Crystal record: Ba3CoRuO6 (C2/c)

The starting structure is that of Sr3CoRuO6 (R-3c), with Sr replaced by Ba.

Method
VASP relaxed the atoms and the lattice in PBE+U, with PBE PAW potentials (O, Co, Ru_pv, Ba_sv_GW), a 520 eV cutoff, Gaussian smearing of 0.05 eV, U = 3.32 eV on Co d and 3×3×3 k-points along the computed cell's own vectors. r2SCAN was run once at that geometry, with no U, from the same starting spins. The spins are collinear and spin–orbit coupling is left out, so no moment has an orbital part. An atom's moment is the part within a sphere round it, so the atoms' moments needn't add up to the cell's. In a test, such moments on V to Ni lay typically 0.2 to 0.4 μB from measured ordered moments. In a test, a search of spin orders like the one below ended with antiparallel spins for three in four known antiferromagnets, and with parallel ones for seven in eight ferromagnets.

Computing times, on virtual CPUs of a shared Intel Xeon server
Method | k-points | Work | Runs | Total CPU time
PBE+U (VASP) | 3×3×3 | 1 cell of 22 atoms, relaxed | 24 | 21 h
r2SCAN (VASP) | 3×3×3 | 1 cell of 22 atoms, fixed geometry | 1 | 2.1 h
A total includes any relaxation, mostly from another method's geometry, and further runs for band edges, spin states, other properties or references, whose cells and meshes can differ.

The PBE+U formation energy is against the pure elements, each relaxed by the same method but with no U on Co. It includes the fitted corrections of Wang et al. (2021) that the Materials Project uses: −0.687 eV for each O and −1.638 eV for each Co. In a test on known compounds, such values lay typically 0.05 eV per atom from measured enthalpies, and over 0.18 in one case of ten. It doesn't show whether the crystal is stable against other compounds.

Structure
The crystal is monoclinic, C2/c (No. 15), with a = 9.402 Å, b = 10.166 Å, c = 7.269 Å, β = 93.4°. These and the sites are of the conventional cell, and the computed one has 22 atoms.

Element | Site | Position | Spin moment in PBE+U (μB) | Spin moment in r2SCAN (μB)
O | 8f | 0.2964, 0.1869, 0.2720 | 0.06 | 0.08
O | 8f | 0.3817, 0.4032, 0.0918 | 0.08 | 0.10
O | 8f | 0.0790, 0.3456, 0.0649 | 0.17 | 0.18
Co | 4e | 0, 0.2302, 3/4 | 2.68 | 2.65
Ru | 4c | 1/4, 1/4, 0 | 1.40 | 1.45
Ba | 8f | 0.3176, 0.0680, 0.6027 | 0.01 | 0.00
Ba | 4e | 0, 0.1132, 1/4 | 0.00 | 0.00

Results
Net spin moment of the 22-atom cell: PBE+U gives 10.00 μB, r2SCAN gives 10.00 μB
Formation energy: PBE+U gives −2.344 eV/atom
Volume: PBE+U gives 15.76 Å³ per atom

In PBE+U the state given has parallel spins, and a gap at the computed k-points. Its spins started with sizes of 4 μB on Co and 2 μB on Ru. The crystal was first relaxed from a start with parallel spins, and two other patterns of signs were then tried at that geometry. The first state was taken further. The nearest other had antiparallel spins that don't cancel, with a net moment of 4.89 μB for this cell, and lay 195 meV per atom of Co or Ru above it. An order that wasn't tried may lie lower. While the symmetry was kept, the lowest of these states had partly filled d levels and no gap. So it was relaxed again with no symmetry, which lets the d orbitals fill otherwise. That lowered it by 36 meV per atom, and gave the structure and values here. The orders weren't compared again. Any distortions of under 0.02 Å were then averaged out. The crystal started in the space group R-3c and ended in C2/c. That change may belong to this one state at 0 K, and need not be seen in a sample.